Relaxed structures: TiIn

The outermost plane of In on both faces of a (001) film of TiIn was replaced by Ga, Cd or Au. The film has 8 atoms in its cell. They relaxed, at the in-plane lattice that an earlier step gave it.

A (001) film of TiIn, about 10 Å thick ({10-10} on the underlying hexagonal axes), relaxed in PBEsol:
8
Lattice="4.8515 0 0 0 2.9964 0 0 0 21.5222" pbc="T T F"
In 3.639 1.498 6.459
Ti 1.213 0 7.412
Ti 3.639 0 9.012
In 1.213 1.498 9.879
In 3.639 1.498 11.643
Ti 1.213 0 12.51
Ti 3.639 0 14.111
In 1.213 1.498 15.063

A (001) film of TiIn, about 10 Å thick ({10-10} on the underlying hexagonal axes), relaxed in r2SCAN:
8
Lattice="4.8515 0 0 0 2.9964 0 0 0 21.5222" pbc="T T F"
In 3.639 1.498 6.394
Ti 1.213 0 7.361
Ti 3.639 0 8.986
In 1.213 1.498 9.861
In 3.639 1.498 11.662
Ti 1.213 0 12.536
Ti 3.639 0 14.161
In 1.213 1.498 15.128

A (001) film of TiIn, about 10 Å thick ({10-10} on the underlying hexagonal axes), with Ga for the outermost In, spin-polarized, relaxed in PBEsol:
8
Lattice="4.8515 0 0 0 2.9964 0 0 0 21.6041" pbc="T T F"
Ga 3.639 1.498 6.8
Ti 1.213 0 7.401
Ti 3.639 0 9.069
In 1.213 1.498 9.903
In 3.639 1.498 11.701
Ti 1.213 0 12.535
Ti 3.639 0 14.203
Ga 1.213 1.498 14.804

A (001) film of TiIn, about 10 Å thick ({10-10} on the underlying hexagonal axes), with Ga for the outermost In, spin-polarized, relaxed in r2SCAN (doubtful):
8
Lattice="4.8515 0 0 0 2.9964 0 0 0 21.6041" pbc="T T F"
Ga 3.639 1.498 6.665
Ti 1.213 0 7.318
Ti 3.639 0 8.959
In 1.213 1.498 9.917
In 3.639 1.498 11.687
Ti 1.213 0 12.645
Ti 3.639 0 14.286
Ga 1.213 1.498 14.939

A (001) film of TiIn, about 10 Å thick ({10-10} on the underlying hexagonal axes), with Cd for the outermost In, spin-polarized, relaxed in PBEsol:
8
Lattice="4.8515 0 0 0 2.9964 0 0 0 21.6041" pbc="T T F"
Cd 3.639 1.498 6.548
Ti 1.213 0 7.474
Ti 3.639 0 9.007
In 1.213 1.498 9.929
In 3.639 1.498 11.675
Ti 1.213 0 12.597
Ti 3.639 0 14.13
Cd 1.213 1.498 15.056

A (001) film of TiIn, about 10 Å thick ({10-10} on the underlying hexagonal axes), with Cd for the outermost In, spin-polarized, relaxed in r2SCAN (doubtful):
8
Lattice="4.8515 0 0 0 2.9964 0 0 0 21.6041" pbc="T T F"
Cd 3.639 1.498 6.388
Ti 1.213 0 7.392
Ti 3.639 0 8.911
In 1.213 1.498 9.915
In 3.639 1.498 11.689
Ti 1.213 0 12.693
Ti 3.639 0 14.212
Cd 1.213 1.498 15.216

A (001) film of TiIn, about 10 Å thick ({10-10} on the underlying hexagonal axes), with Au for the outermost In, spin-polarized, relaxed in PBEsol:
8
Lattice="4.8515 0 0 0 2.9964 0 0 0 21.6041" pbc="T T F"
Au 3.639 1.498 6.884
Ti 1.213 0 7.401
Ti 3.639 0 9.078
In 1.213 1.498 9.882
In 3.639 1.498 11.722
Ti 1.213 0 12.526
Ti 3.639 0 14.203
Au 1.213 1.498 14.72

A (001) film of TiIn, about 10 Å thick ({10-10} on the underlying hexagonal axes), with Au for the outermost In, spin-polarized, relaxed in r2SCAN (doubtful):
8
Lattice="4.8515 0 0 0 2.9964 0 0 0 21.6041" pbc="T T F"
Au 3.639 1.498 6.734
Ti 1.213 0 7.32
Ti 3.639 0 8.96
In 1.213 1.498 9.895
In 3.639 1.498 11.709
Ti 1.213 0 12.644
Ti 3.639 0 14.284
Au 1.213 1.498 14.87
